Relaxed structures: AgCu2Al

In AgCu2Al, every Ag atom was replaced by Ru or Pt. Each began in the structure of AgCu2Al, and the atoms and the lattice relaxed within its symmetry.

AgCu2Al (P-3m1), relaxed in RPBE (GPAW):
{"group": "P-3m1", "cell": {"a": 2.834, "c": 8.62}, "sites": [["Ag", "1b", 0, 0, 0.5], ["Al", "1a", 0, 0, 0], ["Cu", "2d", "1/3", "2/3", 0.2349]]}

AgCu2Al (P-3m1), relaxed in r2SCAN (our DFT code):
{"group": "P-3m1", "cell": {"a": 2.764, "c": 8.414}, "sites": [["Ag", "1b", 0, 0, 0.5], ["Al", "1a", 0, 0, 0], ["Cu", "2d", "1/3", "2/3", 0.2361]]}

RuCu2Al (P-3m1), relaxed in RPBE (GPAW):
{"group": "P-3m1", "cell": {"a": 2.708, "c": 8.595}, "sites": [["Al", "1a", 0, 0, 0], ["Cu", "2d", "1/3", "2/3", 0.2451], ["Ru", "1b", 0, 0, 0.5]]}

RuCu2Al (P-3m1), relaxed in r2SCAN (our DFT code):
{"group": "P-3m1", "cell": {"a": 2.659, "c": 8.407}, "sites": [["Al", "1a", 0, 0, 0], ["Cu", "2d", "1/3", "2/3", 0.2443], ["Ru", "1b", 0, 0, 0.5]]}

PtCu2Al (P-3m1), relaxed in RPBE (GPAW):
{"group": "P-3m1", "cell": {"a": 2.782, "c": 8.493}, "sites": [["Al", "1a", 0, 0, 0], ["Cu", "2d", "1/3", "2/3", 0.2408], ["Pt", "1b", 0, 0, 0.5]]}

PtCu2Al (P-3m1), relaxed in r2SCAN (our DFT code):
{"group": "P-3m1", "cell": {"a": 2.731, "c": 8.305}, "sites": [["Al", "1a", 0, 0, 0], ["Cu", "2d", "1/3", "2/3", 0.2403], ["Pt", "1b", 0, 0, 0.5]]}

RuCu2Al (P-3m1), held on the lattice of AgCu2Al, relaxed in PBEsol (our DFT code):
{"group": "P-3m1", "cell": {"a": 2.755, "c": 8.346}, "sites": [["Al", "1a", 0, 0, 0], ["Cu", "2d", "1/3", "2/3", 0.2467], ["Ru", "1b", 0, 0, 0.5]]}

RuCu2Al (P-3m1), held on the lattice of AgCu2Al, relaxed in RPBE (GPAW):
{"group": "P-3m1", "cell": {"a": 2.834, "c": 8.621}, "sites": [["Al", "1a", 0, 0, 0], ["Cu", "2d", "1/3", "2/3", 0.2471], ["Ru", "1b", 0, 0, 0.5]]}

RuCu2Al (P-3m1), held on the lattice of AgCu2Al, relaxed in r2SCAN (our DFT code):
{"group": "P-3m1", "cell": {"a": 2.764, "c": 8.414}, "sites": [["Al", "1a", 0, 0, 0], ["Cu", "2d", "1/3", "2/3", 0.2462], ["Ru", "1b", 0, 0, 0.5]]}
